Relaxed structures: CdHgZnS3

The amount of Sb in CdHgZnS3 was varied, by putting it in place of one S atom (next to 1 Cd and 3 Zn) in cells of 24 and 12 atoms. In each cell the atoms and the lattice relaxed.

Sb substituting for S (next to 1 Cd and 3 Zn) in CdHgZnS3 (P3m1), 8.33% Sb, spin-polarized, relaxed in PBE (VASP):
{"group": "P3m1", "cell": {"a": 8.24, "c": 10.222}, "sites": [["Cd", "1a", 0, 0, 0.3386], ["Cd", "3d", 0.0072, 0.5036, 0.3242], ["Hg", "1c", "2/3", "1/3", 0.6471], ["Hg", "3d", 0.1665, 0.333, 0.6781], ["S", "1b", "1/3", "2/3", 0.7733], ["S", "1c", "2/3", "1/3", 0.4015], ["S", "3d", 0.0007, 0.5004, 0.07], ["S", "3d", 0.1689, 0.3378, 0.4257], ["S", "3d", 0.3448, 0.1724, 0.764], ["Sb", "1a", 0, 0, 0.0705], ["Zn", "1b", "1/3", "2/3", 0.0005], ["Zn", "3d", 0.3559, 0.178, 0.9942]]}

Sb substituting for S (next to 1 Cd and 3 Zn) in CdHgZnS3 (P3m1), 16.7% Sb, relaxed in PBE (VASP):
12
Lattice="2.0606 -3.569 0 -4.1212 0 0 0 0 -21.0024" pbc="T T T"
Zn 0 0 -20.598
S 0 0 -18.3
Hg 0 -2.379 -17.282
S 0 -2.379 -14.734
Cd -2.061 -1.19 -13.789
S -2.061 -1.19 -11.239
Zn 0 0 -10.559
S 0 0 -8.226
Hg 0 -2.379 -7.243
S 0 -2.379 -4.685
Cd -2.061 -1.19 -3.728
Sb -2.061 -1.19 -0.882
